Relaxed structures: MgTe

The amount of Li in MgTe was varied, by putting it in place of one Mg atom in cells of 36, 16 and 8 atoms. In each cell the atoms and the lattice relaxed.

Li substituting for Mg in MgTe (P63mc), 5.56% Li, relaxed in PBEsol (VASP):
{"group": "R3m", "cell": {"a": 13.657, "c": 22.215}, "sites": [["Li", "3a", 0, 0, 0.9431], ["Mg", "3a", 0, 0, 0.2783], ["Mg", "3a", 0, 0, 0.6118], ["Mg", "9b", 0.1096, 0.2192, 0.7778], ["Mg", "9b", 0.1105, 0.5552, 0.1118], ["Mg", "9b", 0.111, 0.222, 0.1095], ["Mg", "18c", 0.0015, 0.3368, 0.6118], ["Te", "3a", 0, 0, 0.1528], ["Te", "3a", 0, 0, 0.486], ["Te", "3a", 0, 0, 0.8207], ["Te", "9b", 0.1088, 0.2175, 0.985], ["Te", "9b", 0.1103, 0.5551, 0.3186], ["Te", "9b", 0.1107, 0.5553, 0.986], ["Te", "18c", 0.0008, 0.3337, 0.8192]]}

Li substituting for Mg in MgTe (P63mc), 12.5% Li, relaxed in PBEsol (VASP):
16
Lattice="-4.5016 -0.0013 -7.5397 4.5016 -0.0013 -7.5397 4.5016 -7.7626 -0.0022" pbc="T T T"
Te 4.57 -5.208 -12.262
Te 2.251 -1.247 -12.307
Mg 2.251 -6.421 -11.321
Mg 0.038 -2.6 -11.307
Te 2.251 -6.452 -8.523
Te 6.752 -6.469 -8.529
Te 0.02 -2.591 -8.511
Te 4.482 -2.591 -8.511
Mg -0.03 -5.194 -7.489
Mg 4.532 -5.194 -7.489
Mg -2.251 -1.303 -7.542
Mg 2.251 -1.261 -7.491
Te 4.433 -5.206 -4.722
Te 2.251 -1.299 -4.704
Mg -0.038 -2.598 -3.767
Li 2.251 -6.489 -3.668

Li substituting for Mg in MgTe (P63mc), 25% Li, spin-polarized, relaxed in PBEsol (VASP):
8
Lattice="4.4191 0 0 -2.2096 3.8271 0 0 0 15.5112" pbc="T T T"
Mg 0 2.551 0.027
Te 0 2.551 2.782
Li 2.21 1.276 4.032
Te 2.21 1.276 6.744
Mg 0 2.551 7.84
Te 0 2.551 10.631
Mg 2.21 1.276 11.681
Te 2.21 1.276 14.457
